Relaxed structures: HfMoS5

In HfMoS5, every Hf atom was replaced by Ti or Zr. Each began in the structure of HfMoS5, and the atoms and the lattice relaxed within its symmetry.

TiMoS5 (Pm), held on the lattice of HfMoS5, relaxed in PBE (VASP):
{"group": "Pm", "cell": {"a": 4.8, "b": 4.558, "c": 7.789, "beta": 95.41}, "sites": [["Mo", "1a", 0.6325, 0, 0.7776], ["S", "1a", 0.2078, 0, 0.8676], ["S", "1a", 0.5133, 0, 0.5032], ["S", "1a", 0.7754, 0, 0.1168], ["S", "1b", 0.2473, 0.5, 0.2354], ["S", "1b", 0.7905, 0.5, 0.8133], ["Ti", "1a", 0.3331, 0, 0.186]]}
